Relaxed structures: CaMnSSe

A uniaxial stress strained CaMnSSe along [100]. Positive strain is tensile. Indices refer to the conventional cell of the ordered crystal (Cm). On the hexagonal axes of the simpler crystal in which S and Se aren't told apart, [100] is of the type <10-10>. The atoms and the rest of the lattice relaxed, so that the only stress is the imposed one.

CaMnSSe (Cm), -1.6% uniaxial strain along [100], spin-polarized, relaxed in PBEsol (GPAW):
{"group": "Cm", "cell": {"a": 6.66, "b": 3.898, "c": 6.692, "beta": 109.7}, "sites": [["Ca", "2a", 0.4959, 0.5, 0.9872], ["Mn", "2a", 0.0034, 0.5, 0.5113], ["S", "2a", 0.241, 0, 0.7239], ["Se", "2a", 0.2596, 0.5, 0.2776]]}

CaMnSSe (Cm), -0.8% uniaxial strain along [100], spin-polarized, relaxed in PBEsol (GPAW):
{"group": "Cm", "cell": {"a": 6.714, "b": 3.888, "c": 6.681, "beta": 109.83}, "sites": [["Ca", "2a", 0.0044, 0, 0.0129], ["Mn", "2a", 0.496, 0, 0.4889], ["S", "2a", 0.2598, 0.5, 0.276], ["Se", "2a", 0.2398, 0, 0.7222]]}

CaMnSSe (Cm), +0.8% uniaxial strain along [100], spin-polarized, relaxed in PBEsol (GPAW):
{"group": "Cm", "cell": {"a": 6.822, "b": 3.871, "c": 6.661, "beta": 110.18}, "sites": [["Ca", "2a", 0.4948, 0.5, 0.9869], ["Mn", "2a", 0.0058, 0.5, 0.5104], ["S", "2a", 0.238, 0, 0.7243], ["Se", "2a", 0.2614, 0.5, 0.2783]]}

CaMnSSe (Cm), +1.6% uniaxial strain along [100], spin-polarized, relaxed in PBEsol (GPAW):
{"group": "Cm", "cell": {"a": 6.876, "b": 3.862, "c": 6.653, "beta": 110.4}, "sites": [["Ca", "2a", 0.4942, 0.5, 0.9868], ["Mn", "2a", 0.0072, 0.5, 0.5099], ["S", "2a", 0.2365, 0, 0.7247], ["Se", "2a", 0.2621, 0.5, 0.2787]]}

CaMnSSe (Cm), +1.6% uniaxial strain along [100], other dimensions held, spin-polarized, relaxed in PBEsol (GPAW):
{"group": "Cm", "cell": {"a": 6.876, "b": 3.879, "c": 6.683, "beta": 110.29}, "sites": [["Ca", "2a", 0.4943, 0.5, 0.9868], ["Mn", "2a", 0.007, 0.5, 0.5097], ["S", "2a", 0.2369, 0, 0.7248], ["Se", "2a", 0.2619, 0.5, 0.2787]]}
